Computed properties of In2GeF4 (I4/mmm)

In2GeF4 was modelled from In2PbF4 (I4/mmm) by replacing Pb by Ge.

Method
rVV10: plane-wave DFT (our DFT code), gave the structure
HSE06: hybrid DFT (VASP), at the rVV10 geometry
HSEsol+SOC: hybrid DFT (our DFT code), at the rVV10 geometry

Computing times, on virtual CPUs of a shared AMD EPYC server
Method | k-points | One run
rVV10 (our DFT code) | 6×6×6 | 15 s on 1 CPU
r2SCAN+rVV10 (our DFT code) | 6×6×6 | 17 s on 1 CPU
MS0 (VASP) | 6×6×6 | not given
HSE06 (VASP) | 3×3×3 | not given
HSEsol+SOC (our DFT code) | 3×3×3 | 81 s on 2 CPUs
One run is the wall time to compute the 7-atom cell from scratch, at fixed geometry with those k-points, plus any analysis of its bands, orbitals and charges, which differs between methods.

A machine-learned potential finds that this structure, once disturbed, distorts and gains at least 33 meV per atom. HSEsol is HSE06's screened hybrid on PBEsol in place of PBE. The geometry comes from the rVV10 functional, which tends to make lattice constants too large, by up to about 3%.

Structure
The crystal is tetragonal (I4/mmm). Its primitive cell in extended XYZ format, in Å:
7
Lattice="0 -3.9686 0 -3.9686 0 0 1.9843 -1.9843 -7.9719" pbc="T T T"
F -1.984 -3.969 -6.602
F 0 -1.984 -1.37
F 0 -1.984 -6.602
F -1.984 -3.969 -1.37
In -1.984 -1.984 -2.814
In 0 -3.969 -5.157
Ge 0 0 0

Properties
Property | Method and value
Band gap (eV) | rVV10 gives 1.30, HSE06 gives 1.69, HSEsol+SOC gives 1.66
Formation energy (eV/atom) | rVV10 gives −1.953
Volume per atom (Å³) | rVV10 gives 17.94
Bulk modulus (GPa) | rVV10 gives 31
Harmonic-mean electron mass (m_e) | rVV10 gives 0.308
Harmonic-mean hole mass (m_e) | rVV10 gives 2.10

In rVV10 the gap is indirect; the valence edge is mainly In s and F p; the conduction edge is mainly In p. Local-orbital LDA in the program SIESTA disagrees on the band gap, giving 0.42 eV. r2SCAN+rVV10 in our DFT code disagrees on the band gap, giving 0.63 eV.

Stability
At 0 K, rVV10 finds it unstable, with imaginary vibration at the zone centre (down to 114i cm⁻¹).